Relaxed structures: Ni7Al2Si2

In Ni7Al2Si2, every Si atom was replaced by Ga, Ge or Sn. Each began in the structure of Ni7Al2Si2, and the atoms and the lattice relaxed within its symmetry.

Ni7Al2Si2 (P-6m2), unstable to distortion according to a learned potential, relaxed in PBE (VASP):
{"group": "P-6m2", "cell": {"a": 3.912, "c": 9.91}, "sites": [["Al", "1e", "2/3", "1/3", 0], ["Al", "1f", "2/3", "1/3", 0.5], ["Ni", "1c", "1/3", "2/3", 0], ["Ni", "2g", 0, 0, 0.1271], ["Ni", "2g", 0, 0, 0.3745], ["Ni", "2i", "2/3", "1/3", 0.2533], ["Si", "2h", "1/3", "2/3", 0.2549]]}

Ni7Al2Ge2 (P-6m2), unstable to distortion according to a learned potential, relaxed in PBE (VASP):
{"group": "P-6m2", "cell": {"a": 3.987, "c": 9.946}, "sites": [["Al", "1e", "2/3", "1/3", 0], ["Al", "1f", "2/3", "1/3", 0.5], ["Ge", "2h", "1/3", "2/3", 0.263], ["Ni", "1c", "1/3", "2/3", 0], ["Ni", "2g", 0, 0, 0.1244], ["Ni", "2g", 0, 0, 0.3763], ["Ni", "2i", "2/3", "1/3", 0.2518]]}

Ni7Al2Sn2 (P-6m2), unstable to distortion according to a learned potential, relaxed in PBE (VASP):
{"group": "P-6m2", "cell": {"a": 4.166, "c": 9.988}, "sites": [["Al", "1e", "2/3", "1/3", 0], ["Al", "1f", "2/3", "1/3", 0.5], ["Ni", "1c", "1/3", "2/3", 0], ["Ni", "2g", 0, 0, 0.1216], ["Ni", "2g", 0, 0, 0.3793], ["Ni", "2i", "2/3", "1/3", 0.2483], ["Sn", "2h", "1/3", "2/3", 0.2729]]}

Ni7Al2Ga2 (P-6m2), held on the lattice of Ni7Al2Si2, relaxed in PBE (VASP):
{"group": "P-6m2", "cell": {"a": 3.912, "c": 9.91}, "sites": [["Al", "1e", "2/3", "1/3", 0], ["Al", "1f", "2/3", "1/3", 0.5], ["Ga", "2h", "1/3", "2/3", 0.2706], ["Ni", "1c", "1/3", "2/3", 0], ["Ni", "2g", 0, 0, 0.1254], ["Ni", "2g", 0, 0, 0.3782], ["Ni", "2i", "2/3", "1/3", 0.2479]]}
